Computed properties of ZrVCSn (P3m1)

ZrVCSn was derived from GeSiCSn (P3m1; itself made from SiC by substitution) by replacing Si by Ta, then replacing Ta by V, then replacing Ge by Zr.

We optimised the atoms and lattice with plane-wave PBEsol in GPAW, keeping the symmetry. For comparison we relaxed it with the machine-learned potential PET-OMat-S.

Computing times, on virtual CPUs of a shared server
Method | k-points | One run
PBEsol (GPAW) | 12×12×5 | 84 s on 2 CPUs
PET-OMat-S | n/a | under 1 s on 1 CPU
One run is the wall time to compute the 4-atom cell from scratch, at fixed geometry with those k-points, plus any analysis of its bands, orbitals and charges, which differs between methods.

A machine-learned potential finds that this structure, once disturbed, distorts and gains at least 885 meV per atom. The density of states is a broadened average over interpolated bands, and can be 20% or more from the value at the Fermi level itself. The formation energy's elemental references include diamond-cubic C. The Fermi velocity is from interpolated bands, which at times puts it 10 to 20% too low.

Property | PBEsol | PET-OMat-S
Formation energy (eV/atom) | 0.840 | 0.774
Volume per atom (Å³) | 18.73 | 19.50
Density of states at E_F (states/eV per atom) | 1.16 | n/a
Mean Fermi velocity (10⁵ m/s) | 1.9 | n/a

It has no band gap in PBEsol, and the states at the Fermi level are mainly V d and Zr d.

At 0 K, PET-OMat-S finds a vibration that is very soft or unstable. In PBEsol it is unstable against its elements.

The crystal is trigonal (P3m1). Its primitive cell in extended XYZ format, in Å:
4
Lattice="3.2639 0 0 -1.632 -2.8267 0 0 0 -8.1185" pbc="T T T"
C 1.632 -0.942 -1.365
V 1.632 -0.942 -3.162
Zr 0 -1.884 -5.361
Sn 0 -1.884 -0.26